Relaxed structures: NaVO3

Films of NaVO3 were cut with (001) or (110) faces. Each has the bulk's composition, and bare surfaces. The in-plane lattice was held at the bulk's, and all atoms relaxed.

NaVO3 (C2/c), relaxed in r2SCAN+D3(BJ):
{"group": "C2/c", "cell": {"a": 10.535, "b": 9.266, "c": 5.842, "beta": 109.28}, "sites": [["Na", "4e", 0, 0.086, 0.75], ["Na", "4e", 0, 0.2886, 0.25], ["O", "8f", 0.1268, 0.1018, 0.1638], ["O", "8f", 0.1443, 0.2473, 0.6703], ["O", "8f", 0.146, 0.4917, 0.9573], ["V", "8f", 0.2079, 0.4087, 0.7362]]}

The (001) surface of NaVO3 (C2/c), 11.1 Å film, relaxed in HSE06:
40
Lattice="7.202 0.0307 0 -0.7453 7.1634 0 0 0 23.4679" pbc="T T F"
O 2.185 4.417 6.839
O 5.027 4.96 6.803
O 0.402 6.752 6.815
O 4.192 2.445 6.871
Na 2.062 1.652 7.16
V 3.884 3.969 7.341
Na 5.15 7.129 7.307
V 1.531 5.891 7.622
O 2.808 6.873 7.887
O 3.766 4.002 9.157
O 0.928 5.521 9.263
O 1.654 2.195 9.474
O 5.684 6.883 9.697
V 2.937 2.861 10.234
Na 3.416 6.489 10.188
Na 6.505 2.181 10.446
V -0.366 5.91 10.408
O 4.007 1.696 10.698
O 6.224 4.541 10.964
O 2.392 3.755 11.676
O 0.325 6.796 11.792
O 3.695 6.04 12.503
O 6.657 1.721 12.77
Na 4.159 1.237 13.022
V 3.083 4.641 13.06
V 0.525 0.526 13.234
Na 6.503 4.092 13.279
O 4.235 3.698 13.771
O 1.808 1.192 13.994
O 1.789 5.029 14.205
O 6.153 6.579 14.311
O -0.091 3.677 15.581
V 1.186 4.659 15.846
V 6.035 6.612 16.127
Na 4.769 3.452 16.161
Na 1.4 1.735 16.308
O 6.472 0.973 16.597
O 0.532 6.133 16.629
O 2.315 3.798 16.653
O 4.892 5.621 16.665

The (001) surface of NaVO3 (C2/c), 11.1 Å film, relaxed in r2SCAN:
40
Lattice="7.0982 -0.0439 0 -0.8083 7.0522 0 0 0 23.4679" pbc="T T F"
O 0.377 6.609 6.719
O 2.204 4.249 6.832
O 5.022 4.945 6.968
O 4.313 2.36 7.107
Na 2.114 1.603 7.179
Na 5.76 0.118 7.361
V 3.888 3.91 7.475
V 1.46 5.726 7.581
O 2.717 6.734 7.922
O 0.789 5.334 9.196
O 3.633 4.016 9.275
O 1.558 2.118 9.452
O 5.51 6.776 9.707
Na 3.255 6.351 10.208
V 2.806 2.799 10.288
Na 6.347 2.097 10.429
V -0.435 5.829 10.383
O 3.91 1.641 10.736
O 6.018 4.41 10.999
O 2.189 3.639 11.744
O 0.38 6.709 11.724
O 3.65 5.893 12.468
O 6.566 1.611 12.732
Na 4.129 1.154 13.039
V 3.005 4.518 13.085
V 0.572 0.496 13.18
Na 6.413 3.953 13.26
O 4.157 3.528 13.761
O 1.82 1.177 14.016
O 6.035 6.287 14.193
O 1.78 5.013 14.272
O -0.148 3.613 15.546
V 1.11 4.621 15.886
V 5.78 6.394 15.993
Na 4.715 3.134 16.107
Na 1.264 1.692 16.289
O 6.163 0.891 16.361
O 4.645 5.359 16.5
O 0.365 6.098 16.636
O 2.192 3.738 16.749

The (001) surface of NaVO3 (C2/c), 11.1 Å film, relaxed in r2SCAN+D3(BJ):
40
Lattice="7.0162 -0.0765 0 -0.8318 6.9671 0 0 0 23.4679" pbc="T T F"
O 0.378 6.527 6.684
O 2.206 4.164 6.838
O 5.009 4.909 7.037
Na 2.109 1.598 7.178
O 4.341 2.317 7.183
Na 5.715 0.173 7.405
V 3.879 3.863 7.525
V 1.431 5.638 7.572
O 2.676 6.646 7.944
O 0.735 5.242 9.174
O 3.57 3.978 9.314
O 1.506 2.069 9.441
O 5.409 6.692 9.729
Na 3.157 6.261 10.227
V 2.733 2.752 10.305
Na 6.246 2.054 10.423
V -0.456 5.765 10.381
O 3.839 1.601 10.757
O 5.907 4.326 11.01
O 0.402 6.627 11.711
O 2.09 3.578 11.757
O 3.601 5.803 12.458
O 6.5 1.56 12.71
Na 4.093 1.107 13.045
V 2.947 4.44 13.087
V 0.59 0.486 13.163
Na 6.351 3.868 13.241
O 4.099 3.437 13.739
O 1.817 1.169 14.027
O 5.938 6.15 14.154
O 1.756 4.963 14.294
O -0.185 3.559 15.524
V 1.06 4.567 15.896
V 5.628 6.265 15.942
Na 4.625 2.989 16.063
O 5.998 0.845 16.285
Na 1.214 1.64 16.29
O 4.499 5.219 16.431
O 0.286 6.041 16.63
O 2.113 3.678 16.784

The (110) surface of NaVO3 (C2/c), 13.8 Å film, relaxed in HSE06:
40
Lattice="5.8921 -0.0024 0 -1.8089 6.9716 0 0 0 26.423" pbc="T T F"
O 3.27 1.942 6.47
Na 2.312 6.775 6.928
O 3.175 4.581 7.026
V 3.195 3.057 7.625
O 0.131 0.586 7.951
O 4.695 2.974 8.631
Na -0.976 5.456 8.551
O 1.743 2.8 8.671
V 0.221 1.903 8.909
O 1.253 6.491 9.02
O 0.259 1.432 10.465
V 1.419 6.024 10.562
O 2.944 5.083 10.751
O -0.035 5.029 10.878
Na 2.293 2.482 11.218
O 3.243 0.345 11.564
V 4.353 4.892 11.846
O 4.231 3.406 12.475
Na 5.225 1.265 12.583
O -1.549 6.025 13.027
O 1.368 2.252 13.396
Na 2.295 0.038 13.84
O 1.479 4.868 13.948
V 1.358 3.382 14.577
O 4.277 0.957 14.859
Na 3.418 5.792 15.205
O -0.146 3.247 15.545
O 2.766 3.19 15.672
V 4.291 2.25 15.861
O -0.44 6.844 15.958
O 4.458 1.783 17.403
V -0.403 6.373 17.514
O 1.016 5.3 17.792
O 3.968 5.474 17.752
Na 0.794 2.82 17.872
O 1.496 0.718 18.472
V 2.516 5.217 18.798
O 2.535 3.693 19.397
Na 3.399 1.499 19.495
O 2.441 6.332 19.953

The (110) surface of NaVO3 (C2/c), 13.8 Å film, relaxed in PBEsol:
40
Lattice="5.8919 0.0001 0 -1.8058 6.9178 0 0 0 26.423" pbc="T T F"
O 3.242 1.931 6.536
Na 2.286 6.737 6.953
O 3.174 4.588 7.103
V 3.17 3.051 7.711
O 0.121 0.597 7.929
Na -1.014 5.444 8.637
O 1.705 2.815 8.748
O 4.653 2.946 8.744
V 0.198 1.877 8.958
O 1.224 6.441 9.029
O 0.267 1.319 10.503
V 1.441 5.962 10.581
O 2.998 5.055 10.727
O 0.016 4.928 10.93
Na 2.292 2.463 11.214
O 3.251 0.35 11.59
V 4.376 4.838 11.867
O 4.205 3.344 12.512
Na 5.222 1.234 12.606
O -1.531 5.982 13.056
O 1.353 2.231 13.367
Na 2.297 0.061 13.817
O 1.508 4.87 13.911
V 1.338 3.375 14.556
O 4.269 0.945 14.833
Na 3.422 5.751 15.209
O -0.194 3.285 15.493
O 2.716 3.158 15.696
V 4.273 2.252 15.842
O -0.445 6.894 15.92
O 4.49 1.773 17.394
V -0.376 6.336 17.465
O 1.061 5.267 17.679
O 4.009 5.398 17.675
Na 0.836 2.769 17.786
O 1.507 0.698 18.494
V 2.544 5.163 18.712
O 2.54 3.626 19.32
Na 3.428 1.476 19.47
O 2.472 6.282 19.887

The (110) surface of NaVO3 (C2/c), 13.8 Å film, relaxed in r2SCAN:
40
Lattice="5.8786 0.0061 0 -1.7947 6.8675 0 0 0 26.423" pbc="T T F"
O 3.192 1.914 6.59
Na 2.263 6.681 6.966
O 3.169 4.563 7.154
V 3.124 3.031 7.763
O 0.099 0.598 7.932
Na -1.026 5.405 8.682
O 1.644 2.829 8.79
O 4.583 2.901 8.83
V 0.164 1.844 8.997
O 1.211 6.42 9.045
O 0.274 1.238 10.521
V 1.452 5.927 10.586
O 3.019 5.029 10.715
O 0.044 4.865 10.942
Na 2.281 2.453 11.217
O 3.245 0.352 11.606
V 4.383 4.799 11.875
O 4.19 3.31 12.519
Na 5.21 1.218 12.616
O -1.506 5.933 13.062
O 1.337 2.222 13.361
Na 2.294 0.076 13.807
O 1.519 4.852 13.904
V 1.326 3.363 14.548
O 4.259 0.942 14.817
Na 3.429 5.708 15.206
O -0.213 3.29 15.481
O 2.69 3.132 15.708
V 4.258 2.235 15.837
O 1.351 0.05 15.902
O 4.498 1.742 17.378
V -0.333 6.312 17.426
O 1.126 5.261 17.593
O 4.065 5.332 17.633
Na 0.856 2.75 17.741
O 1.526 0.69 18.491
V 2.585 5.131 18.66
O 2.54 3.598 19.269
Na 3.446 1.48 19.457
O 2.517 6.248 19.833

The (110) surface of NaVO3 (C2/c), 13.8 Å film, relaxed in r2SCAN+D3(BJ):
40
Lattice="5.8417 0.0207 0 -1.7662 6.7912 0 0 0 26.423" pbc="T T F"
O 3.107 1.863 6.648
Na 2.218 6.577 6.997
O 3.155 4.502 7.212
V 3.044 2.976 7.823
O 0.063 0.563 7.942
O 1.538 2.828 8.818
Na -1.043 5.317 8.758
O 4.455 2.799 8.946
V 0.108 1.775 9.043
O 1.188 6.332 9.073
O 0.286 1.124 10.541
V 1.448 5.845 10.613
O 3.019 4.958 10.731
O 0.064 4.759 10.983
Na 2.268 2.436 11.199
O 3.218 0.353 11.622
V 4.367 4.734 11.913
Na 5.181 1.193 12.623
O 4.154 3.254 12.568
O -1.475 5.858 13.093
O 1.327 2.212 13.33
Na 2.279 0.106 13.8
O 1.54 4.836 13.855
V 1.327 3.357 14.51
O 4.242 0.946 14.801
Na 3.426 5.655 15.224
O -0.211 3.311 15.44
O 2.675 3.132 15.692
V 4.246 2.245 15.81
O 1.332 0.155 15.882
O 4.506 1.758 17.35
V -0.256 6.295 17.38
O 1.239 5.291 17.477
O 4.156 5.263 17.605
Na 0.895 2.753 17.665
O 1.556 0.715 18.481
V 2.65 5.114 18.6
O 2.539 3.588 19.211
Na 3.476 1.513 19.426
O 2.587 6.227 19.775
